Relaxed structures: Li3MoO3H3

In Li3MoO3H3, every Mo atom was replaced by Cr or W. Each began in the structure of Li3MoO3H3, and the atoms and the lattice relaxed within its symmetry.

Li3MoO3H3 (R3), relaxed in PBEsol (VASP):
{"group": "R3", "cell": {"a": 5.145, "c": 12.818}, "sites": [["H", "9b", 0.0015, 0.7633, 0.3821], ["Li", "3a", 0, 0, 0.5072], ["Li", "3a", 0, 0, 0.7973], ["Li", "3a", 0, 0, 0.9861], ["Mo", "3a", 0, 0, 0.2752], ["O", "9b", 0.0096, 0.3629, 0.5601]]}

Li3MoO3H3 (R3), relaxed in vdW-DF (SIESTA):
{"group": "R3", "cell": {"a": 5.269, "c": 13.233}, "sites": [["H", "9b", 0.0054, 0.7621, 0.3807], ["Li", "3a", 0, 0, 0.5076], ["Li", "3a", 0, 0, 0.7963], ["Li", "3a", 0, 0, 0.9867], ["Mo", "3a", 0, 0, 0.2771], ["O", "9b", 0.0055, 0.3636, 0.5608]]}

Li3CrO3H3 (R3), relaxed in HSE06 (VASP):
{"group": "R3", "cell": {"a": 5.104, "c": 12.28}, "sites": [["Cr", "3a", 0, 0, 0.2728], ["H", "9b", 0.0118, 0.8101, 0.3737], ["Li", "3a", 0, 0, 0.5268], ["Li", "3a", 0, 0, 0.8045], ["Li", "3a", 0, 0, 0.9854], ["O", "9b", 0.0348, 0.3341, 0.8939]]}

Li3WO3H3 (R3), relaxed in HSE06 (VASP):
{"group": "R3", "cell": {"a": 5.159, "c": 13.127}, "sites": [["H", "9b", 0.0024, 0.7621, 0.6193], ["Li", "3a", 0, 0, 0.0174], ["Li", "3a", 0, 0, 0.1969], ["Li", "3a", 0, 0, 0.492], ["O", "9b", 0.0289, 0.3395, 0.7737], ["W", "3a", 0, 0, 0.7222]]}

Li3WO3H3 (R3), relaxed in vdW-DF (SIESTA):
{"group": "R3", "cell": {"a": 5.27, "c": 13.338}, "sites": [["H", "9b", 0.0919, 0.6706, 0.2862], ["Li", "3a", 0, 0, 0.014], ["Li", "3a", 0, 0, 0.2018], ["Li", "3a", 0, 0, 0.4926], ["O", "9b", 0.0298, 0.3373, 0.7732], ["W", "3a", 0, 0, 0.7211]]}

Li3CrO3H3 (R3), held on the lattice of Li3MoO3H3, relaxed in PBEsol (VASP):
{"group": "R3", "cell": {"a": 5.145, "c": 12.819}, "sites": [["Cr", "3a", 0, 0, 0.7258], ["H", "9b", 0.1351, 0.682, 0.2935], ["Li", "3a", 0, 0, 0.0146], ["Li", "3a", 0, 0, 0.1947], ["Li", "3a", 0, 0, 0.477], ["O", "9b", 0.0034, 0.3728, 0.4384]]}

Li3CrO3H3 (R3), held on the lattice of Li3MoO3H3, relaxed in HSE06 (VASP):
{"group": "R3", "cell": {"a": 5.155, "c": 12.986}, "sites": [["Cr", "3a", 0, 0, 0.7291], ["H", "9b", 0.1514, 0.6776, 0.299], ["Li", "3a", 0, 0, 0.019], ["Li", "3a", 0, 0, 0.1869], ["Li", "3a", 0, 0, 0.4607], ["O", "9b", 0.0009, 0.3686, 0.4383]]}
